Relaxed structures: SrZrO3

The amount of P in SrZrO3 was varied, by putting it in place of one O atom (site 2 of 2) in cells of 40 and 20 atoms. In each cell the atoms and the lattice relaxed.

SrZrO3 (Pnma), relaxed in HISS:
{"group": "Pnma", "cell": {"a": 5.81, "b": 8.17, "c": 5.764}, "sites": [["O", "4c", 0.0185, 0.75, 0.0727], ["O", "8d", 0.2151, 0.5383, 0.7149], ["Sr", "4c", 0.0298, 0.25, 0.4935], ["Zr", "4a", 0, 0, 0]]}

P substituting for O (site 2 of 2) in SrZrO3 (Pnma), 4.17% P, spin-polarized, relaxed in HSE06:
40
Lattice="-5.8513 0.0078 -5.8128 6.0248 -0.0027 -5.9884 0.0939 -8.1367 -5.8968" pbc="T T T"
Sr 0.318 -6.052 -14.852
O 0.152 -6.086 -12.304
Zr 0.205 -8.051 -11.835
Sr -2.725 -6.165 -11.804
Sr 3.221 -6.001 -11.766
Zr 0.154 -0.043 -11.788
Zr -0.024 -4.071 -11.582
O -0.037 -2.054 -11.217
O -4.006 -4.365 -10.562
O -4.194 -7.869 -10.372
O 1.742 -7.861 -10.447
O 4.704 -7.753 -10.296
O 1.652 -4.437 -10.306
O 4.697 -4.272 -10.295
O -1.245 -7.896 -10.223
O -1.162 -4.846 -10.114
O -2.519 -2.054 -9.391
O 3.178 -2.02 -9.227
Zr -2.627 -4.074 -8.992
Zr -2.874 -8.047 -8.785
Sr 0.395 -6.186 -8.78
Zr 3.079 -4.072 -8.843
Zr -2.79 -0.041 -8.849
Sr 0.087 -1.98 -8.711
O 3.057 -6.144 -8.499
O -3.046 -6.064 -8.325
O 1.454 -3.763 -7.536
O 1.488 -0.289 -7.5
O -1.341 -3.759 -7.35
P -4.491 -3.587 -7.443
O 4.456 -0.269 -7.363
O -1.48 -0.318 -7.257
O 4.196 -3.888 -7.073
O 0.046 -6.122 -6.259
Sr 2.912 -1.987 -6.058
Zr 0.151 -4.071 -5.93
Sr -2.67 -1.981 -5.778
O 0.116 -2.009 -5.542
Sr -0.265 -1.788 -3.092
O 1.387 -0.301 -1.615

P substituting for O (site 2 of 2) in SrZrO3 (Pnma), 4.17% P, spin-polarized, relaxed in PBEsol:
40
Lattice="-5.8329 0.0063 -5.7866 5.9983 0.0028 -5.9538 0.0852 -8.1132 -5.8637" pbc="T T T"
Sr 0.318 -6.036 -14.766
O 0.062 -6.071 -12.259
Zr 0.184 -8.028 -11.759
Sr -2.678 -6.148 -11.737
Sr 3.231 -5.989 -11.695
Zr 0.149 -0.035 -11.728
Zr -0.027 -4.057 -11.519
O 0.029 -2.042 -11.147
O -3.978 -4.367 -10.535
O -4.148 -7.805 -10.361
O 1.767 -7.796 -10.429
O 1.662 -4.462 -10.275
O 4.716 -7.732 -10.207
O 4.689 -4.249 -10.217
O -1.217 -7.859 -10.126
O -1.144 -4.86 -10.039
O -2.502 -2.043 -9.384
O 3.138 -2.002 -9.194
Zr -2.622 -4.05 -8.955
Zr 3.06 -4.057 -8.793
Zr -2.786 -0.046 -8.802
Zr -2.874 -8.016 -8.739
Sr 0.413 -6.178 -8.738
Sr 0.06 -1.964 -8.658
O 3.053 -6.125 -8.433
O -3.058 -6.032 -8.253
O 1.421 -3.742 -7.516
O 1.443 -0.277 -7.488
P -4.49 -3.615 -7.423
O -1.365 -3.694 -7.294
O 4.401 -0.288 -7.291
O -1.511 -0.351 -7.189
O 4.165 -3.829 -7.022
O -0.013 -6.098 -6.246
Sr 2.851 -1.971 -6.036
Zr 0.138 -4.056 -5.893
Sr -2.718 -1.993 -5.758
O 0.143 -1.998 -5.481
Sr -0.302 -1.815 -3.052
O 1.353 -0.306 -1.645

P substituting for O (site 2 of 2) in SrZrO3 (Pnma), 4.17% P, spin-polarized, relaxed in r2SCAN:
40
Lattice="-5.8624 0.0088 -5.8257 6.0329 -0.0021 -5.9983 0.0927 -8.1569 -5.907" pbc="T T T"
Sr 0.316 -6.071 -14.879
O 0.117 -6.102 -12.334
Zr 0.2 -8.07 -11.853
Sr -2.71 -6.181 -11.825
Sr 3.241 -6.024 -11.783
Zr 0.152 -0.04 -11.811
Zr -0.023 -4.079 -11.605
O -0.016 -2.055 -11.232
O -4.005 -4.384 -10.595
O 1.758 -7.864 -10.48
O -4.187 -7.872 -10.409
O 4.724 -7.776 -10.303
O 1.665 -4.463 -10.338
O 4.711 -4.274 -10.303
O -1.237 -7.909 -10.227
O -1.156 -4.861 -10.124
O -2.52 -2.056 -9.425
O 3.166 -2.021 -9.247
Zr -2.634 -4.079 -9.01
Zr 3.083 -4.082 -8.857
Zr -2.797 -0.043 -8.865
Zr -2.882 -8.062 -8.802
Sr 0.4 -6.204 -8.797
Sr 0.078 -1.984 -8.726
O 3.074 -6.16 -8.511
O -3.052 -6.075 -8.331
O 1.444 -3.778 -7.561
P -4.509 -3.607 -7.469
O 1.474 -0.281 -7.526
O -1.355 -3.748 -7.354
O 4.448 -0.278 -7.364
O -1.497 -0.332 -7.259
O 4.195 -3.88 -7.078
O 0.02 -6.136 -6.274
Sr 2.899 -1.987 -6.071
Zr 0.149 -4.08 -5.937
Sr -2.7 -1.991 -5.789
O 0.134 -2.011 -5.544
Sr -0.28 -1.802 -3.093
O 1.379 -0.301 -1.633

P substituting for O (site 2 of 2) in SrZrO3 (Pnma), 4.17% P, spin-polarized, relaxed in HISS:
40
Lattice="-5.8366 0.0095 -5.7996 6.0083 -0.0039 -5.9734 0.095 -8.111 -5.8823" pbc="T T T"
Sr 0.316 -6.035 -14.816
O 0.154 -6.063 -12.274
Zr 0.206 -8.026 -11.808
Sr -2.718 -6.148 -11.776
Zr 0.149 -0.046 -11.755
Sr 3.219 -5.99 -11.736
Zr -0.02 -4.063 -11.557
O -0.047 -2.046 -11.188
O -3.994 -4.35 -10.536
O 1.737 -7.839 -10.421
O -4.184 -7.842 -10.346
O 4.692 -7.726 -10.273
O 1.655 -4.421 -10.289
O 4.687 -4.257 -10.268
O -1.244 -7.869 -10.201
O -1.154 -4.816 -10.085
O -2.507 -2.046 -9.367
O 3.17 -2.013 -9.202
Zr -2.623 -4.066 -8.966
Zr -2.867 -8.023 -8.764
Sr 0.394 -6.169 -8.758
Zr 3.071 -4.063 -8.82
Zr -2.788 -0.045 -8.825
Sr 0.081 -1.977 -8.692
O 3.046 -6.126 -8.481
O -3.04 -6.043 -8.306
O 1.448 -3.756 -7.52
O 1.483 -0.287 -7.482
P -4.483 -3.553 -7.43
O -1.344 -3.749 -7.324
O 4.444 -0.264 -7.346
O -1.474 -0.311 -7.241
O 4.185 -3.881 -7.055
O 0.048 -6.103 -6.243
Sr 2.909 -1.983 -6.04
Zr 0.151 -4.06 -5.915
Sr -2.654 -1.979 -5.76
O 0.113 -2.001 -5.533
Sr -0.268 -1.775 -3.088
O 1.385 -0.301 -1.614

P substituting for O (site 2 of 2) in SrZrO3 (Pnma), 8.33% P, spin-polarized, relaxed in HSE06:
20
Lattice="-0.3485 -0.0005 5.9696 6.0997 0.0027 -0.3513 0.0037 8.2206 -0.0008" pbc="T T T"
Zr 5.957 0.006 -0.158
Zr 5.95 4.127 -0.1
O 0.059 6.185 0.526
O 1.763 0.246 0.986
O 1.88 3.884 0.98
O 4.698 0.123 1.368
O 4.897 3.935 1.652
O 3.116 6.185 2.304
Zr 3.07 4.106 2.61
Sr 5.579 6.362 2.72
Zr 2.774 8.214 2.746
Sr 5.648 1.835 2.928
O 3.177 2.008 2.972
O 1.211 8.114 4.031
P 1.048 4.191 4.147
O 4.242 7.935 4.292
O 4.037 4.414 4.56
O 5.402 2.043 5.513
Sr 2.741 2.031 5.631
Sr 2.501 6.288 5.764

P substituting for O (site 2 of 2) in SrZrO3 (Pnma), 8.33% P, spin-polarized, relaxed in PBEsol:
20
Lattice="-0.293 0 5.924 6.038 0.0028 -0.2955 0.004 8.2093 -0.0001" pbc="T T T"
Zr 5.91 0.004 -0.141
Zr 5.886 4.124 -0.058
O 0.106 6.181 0.515
O 1.744 0.283 1.012
O 1.887 3.863 0.974
O 4.654 0.111 1.409
O 4.945 3.954 1.762
O 3.092 6.176 2.301
Zr 3.064 4.098 2.612
Sr 5.557 6.344 2.736
Zr 2.775 8.201 2.75
Sr 5.646 1.827 2.918
O 3.19 2.005 2.994
P 1.072 4.175 4.122
O 1.196 8.108 4.07
O 4.21 7.9 4.306
O 4.014 4.439 4.584
O 5.364 2.047 5.508
Sr 2.754 2.011 5.584
Sr 2.499 6.278 5.735

P substituting for O (site 2 of 2) in SrZrO3 (Pnma), 8.33% P, spin-polarized, relaxed in r2SCAN:
20
Lattice="-0.3198 0 5.9727 6.0974 0.0022 -0.3224 0.0031 8.2418 -0.0002" pbc="T T T"
Zr 5.965 0.004 -0.153
Zr 5.947 4.138 -0.081
O 0.086 6.203 0.528
O 1.752 0.272 1.02
O 1.894 3.878 0.987
O 4.69 0.116 1.384
O 4.93 3.954 1.7
O 3.113 6.202 2.316
Zr 3.077 4.114 2.622
Sr 5.59 6.371 2.74
Zr 2.783 8.234 2.768
Sr 5.68 1.837 2.924
O 3.202 2.011 3.003
O 1.208 8.139 4.081
P 1.07 4.201 4.153
O 4.246 7.939 4.32
O 4.055 4.447 4.591
O 5.412 2.05 5.533
Sr 2.772 2.022 5.644
Sr 2.529 6.309 5.777

P substituting for O (site 2 of 2) in SrZrO3 (Pnma), 8.33% P, spin-polarized, relaxed in HISS:
20
Lattice="-0.3229 -0.0032 5.9518 6.0613 0.0027 -0.3263 0.0036 8.2038 -0.0045" pbc="T T T"
Zr 5.936 0.006 -0.167
Zr 5.918 4.114 -0.082
O 0.055 6.173 0.51
O 1.734 0.251 1.025
O 1.87 3.872 0.996
O 4.658 0.122 1.365
O 4.884 3.929 1.672
O 3.105 6.171 2.315
Zr 3.067 4.095 2.624
Sr 5.572 6.36 2.704
Zr 2.78 8.197 2.751
Sr 5.646 1.825 2.909
O 3.172 2.003 2.985
P 1.042 4.191 4.124
O 1.207 8.104 4.062
O 4.231 7.912 4.284
O 4.002 4.39 4.582
O 5.395 2.034 5.508
Sr 2.744 2.023 5.63
Sr 2.523 6.266 5.759
